Relaxed structures: Ba2HfZrP4

Biaxial strain was applied to Ba2HfZrP4 in the (001) plane. Positive strain is tensile. The atoms and the rest of the lattice relaxed, so that the only stress is the imposed one.

Ba2HfZrP4 (P4mm), -1% biaxial strain in the (001) plane, relaxed in PBEsol (VASP):
{"group": "P4mm", "cell": {"a": 4.813, "c": 9.389}, "sites": [["Ba", "1a", 0, 0, 0.1746], ["Ba", "1b", 0.5, 0.5, 0.8199], ["Hf", "1a", 0, 0, 0.5845], ["P", "1a", 0, 0, 0.8392], ["P", "1b", 0.5, 0.5, 0.1588], ["P", "2c", 0, 0.5, 0.504], ["Zr", "1b", 0.5, 0.5, 0.4151]]}

Ba2HfZrP4 (P4mm), +1% biaxial strain in the (001) plane, relaxed in PBEsol (VASP):
{"group": "P4mm", "cell": {"a": 4.91, "c": 9.272}, "sites": [["Ba", "1a", 0, 0, 0.1762], ["Ba", "1b", 0.5, 0.5, 0.819], ["Hf", "1a", 0, 0, 0.5809], ["P", "1a", 0, 0, 0.8383], ["P", "1b", 0.5, 0.5, 0.1596], ["P", "2c", 0, 0.5, 0.5037], ["Zr", "1b", 0.5, 0.5, 0.4185]]}

Ba2HfZrP4 (P4mm), +2% biaxial strain in the (001) plane, relaxed in PBEsol (VASP):
{"group": "P4mm", "cell": {"a": 4.959, "c": 9.223}, "sites": [["Ba", "1a", 0, 0, 0.1769], ["Ba", "1b", 0.5, 0.5, 0.8186], ["Hf", "1a", 0, 0, 0.5795], ["P", "1a", 0, 0, 0.838], ["P", "1b", 0.5, 0.5, 0.1599], ["P", "2c", 0, 0.5, 0.5036], ["Zr", "1b", 0.5, 0.5, 0.4199]]}

Ba2HfZrP4 (P4mm), +2% biaxial strain in the (001) plane, other dimensions held, relaxed in PBEsol (VASP):
{"group": "P4mm", "cell": {"a": 4.959, "c": 9.326}, "sites": [["Ba", "1a", 0, 0, 0.1753], ["Ba", "1b", 0.5, 0.5, 0.8198], ["Hf", "1a", 0, 0, 0.5801], ["P", "1a", 0, 0, 0.8366], ["P", "1b", 0.5, 0.5, 0.1614], ["P", "2c", 0, 0.5, 0.5037], ["Zr", "1b", 0.5, 0.5, 0.4194]]}
